Relaxed structures: Cd4MgZnSe5Te

In Cd4MgZnSe5Te, every Zn atom was replaced by Be or Hg. Each began in the structure of Cd4MgZnSe5Te, and the atoms and the lattice relaxed within its symmetry.

Cd4MgZnSe5Te (Cm), relaxed in r2SCAN+D3(BJ):
{"group": "Cm", "cell": {"a": 15.912, "b": 4.279, "c": 10.232, "beta": 105.67}, "sites": [["Cd", "2a", 0.0612, 0, 0.6141], ["Cd", "2a", 0.1147, 0, 0.2301], ["Cd", "2a", 0.2226, 0.5, 0.944], ["Cd", "2a", 0.4416, 0, 0.8839], ["Mg", "2a", 0.3883, 0, 0.2631], ["Se", "2a", 0.014, 0.5, 0.1516], ["Se", "2a", 0.07, 0.5, 0.7669], ["Se", "2a", 0.1901, 0, 0.4967], ["Se", "2a", 0.2373, 0, 0.0979], ["Se", "2a", 0.3421, 0.5, 0.8072], ["Te", "2a", 0.396, 0.5, 0.4317], ["Zn", "2a", 0.2739, 0.5, 0.5611]]}

Cd4MgBeSe5Te (Cm), relaxed in PBEsol:
{"group": "Cm", "cell": {"a": 15.756, "b": 4.191, "c": 10.086, "beta": 105.87}, "sites": [["Be", "2a", 0.2755, 0.5, 0.5652], ["Cd", "2a", 0.0636, 0, 0.6081], ["Cd", "2a", 0.1175, 0, 0.2357], ["Cd", "2a", 0.2221, 0.5, 0.9393], ["Cd", "2a", 0.439, 0, 0.8792], ["Mg", "2a", 0.3879, 0, 0.2686], ["Se", "2a", 0.0131, 0.5, 0.1514], ["Se", "2a", 0.0684, 0.5, 0.7642], ["Se", "2a", 0.2002, 0, 0.5047], ["Se", "2a", 0.2373, 0, 0.0969], ["Se", "2a", 0.3368, 0.5, 0.792], ["Te", "2a", 0.3903, 0.5, 0.4429]]}

Cd4MgBeSe5Te (Cm), relaxed in r2SCAN:
{"group": "Cm", "cell": {"a": 15.876, "b": 4.228, "c": 10.159, "beta": 105.73}, "sites": [["Be", "2a", 0.2768, 0.5, 0.5654], ["Cd", "2a", 0.0637, 0, 0.6086], ["Cd", "2a", 0.1171, 0, 0.2356], ["Cd", "2a", 0.222, 0.5, 0.9392], ["Cd", "2a", 0.4389, 0, 0.8798], ["Mg", "2a", 0.3871, 0, 0.2683], ["Se", "2a", 0.0121, 0.5, 0.1525], ["Se", "2a", 0.0684, 0.5, 0.7648], ["Se", "2a", 0.2002, 0, 0.5044], ["Se", "2a", 0.2377, 0, 0.0972], ["Se", "2a", 0.3369, 0.5, 0.7915], ["Te", "2a", 0.3909, 0.5, 0.4411]]}

Cd4MgBeSe5Te (Cm), relaxed in r2SCAN+D3(BJ):
{"group": "Cm", "cell": {"a": 15.798, "b": 4.197, "c": 10.108, "beta": 105.77}, "sites": [["Be", "2a", 0.2764, 0.5, 0.565], ["Cd", "2a", 0.0635, 0, 0.6079], ["Cd", "2a", 0.1174, 0, 0.236], ["Cd", "2a", 0.2222, 0.5, 0.9389], ["Cd", "2a", 0.4389, 0, 0.8802], ["Mg", "2a", 0.3873, 0, 0.2682], ["Se", "2a", 0.0122, 0.5, 0.1526], ["Se", "2a", 0.0683, 0.5, 0.765], ["Se", "2a", 0.2003, 0, 0.5047], ["Se", "2a", 0.2378, 0, 0.0975], ["Se", "2a", 0.3367, 0.5, 0.7912], ["Te", "2a", 0.3907, 0.5, 0.4412]]}

Cd4MgHgSe5Te (Cm), relaxed in PBEsol:
{"group": "Cm", "cell": {"a": 16.049, "b": 4.35, "c": 10.32, "beta": 105.44}, "sites": [["Cd", "2a", 0.0595, 0, 0.6206], ["Cd", "2a", 0.1115, 0, 0.2247], ["Cd", "2a", 0.2219, 0.5, 0.9476], ["Cd", "2a", 0.4439, 0, 0.8876], ["Hg", "2a", 0.2753, 0.5, 0.5592], ["Mg", "2a", 0.3882, 0, 0.2566], ["Se", "2a", 0.0161, 0.5, 0.1502], ["Se", "2a", 0.0708, 0.5, 0.7686], ["Se", "2a", 0.1785, 0, 0.4882], ["Se", "2a", 0.2354, 0, 0.0969], ["Se", "2a", 0.3473, 0.5, 0.8241], ["Te", "2a", 0.4033, 0.5, 0.4239]]}

Cd4MgHgSe5Te (Cm), relaxed in r2SCAN:
{"group": "Cm", "cell": {"a": 16.158, "b": 4.386, "c": 10.406, "beta": 105.42}, "sites": [["Cd", "2a", 0.0596, 0, 0.6211], ["Cd", "2a", 0.1114, 0, 0.2244], ["Cd", "2a", 0.2219, 0.5, 0.9479], ["Cd", "2a", 0.4436, 0, 0.8877], ["Hg", "2a", 0.2758, 0.5, 0.558], ["Mg", "2a", 0.3881, 0, 0.2572], ["Se", "2a", 0.0152, 0.5, 0.1507], ["Se", "2a", 0.0707, 0.5, 0.7691], ["Se", "2a", 0.1784, 0, 0.488], ["Se", "2a", 0.2363, 0, 0.0979], ["Se", "2a", 0.3471, 0.5, 0.8237], ["Te", "2a", 0.4036, 0.5, 0.4226]]}

Cd4MgHgSe5Te (Cm), relaxed in r2SCAN+D3(BJ):
{"group": "Cm", "cell": {"a": 16.074, "b": 4.36, "c": 10.347, "beta": 105.47}, "sites": [["Cd", "2a", 0.0595, 0, 0.6211], ["Cd", "2a", 0.1115, 0, 0.2246], ["Cd", "2a", 0.2219, 0.5, 0.948], ["Cd", "2a", 0.4435, 0, 0.8876], ["Hg", "2a", 0.2759, 0.5, 0.558], ["Mg", "2a", 0.3883, 0, 0.2568], ["Se", "2a", 0.0153, 0.5, 0.1507], ["Se", "2a", 0.0706, 0.5, 0.7692], ["Se", "2a", 0.1784, 0, 0.4882], ["Se", "2a", 0.2363, 0, 0.0981], ["Se", "2a", 0.347, 0.5, 0.8239], ["Te", "2a", 0.4035, 0.5, 0.4222]]}
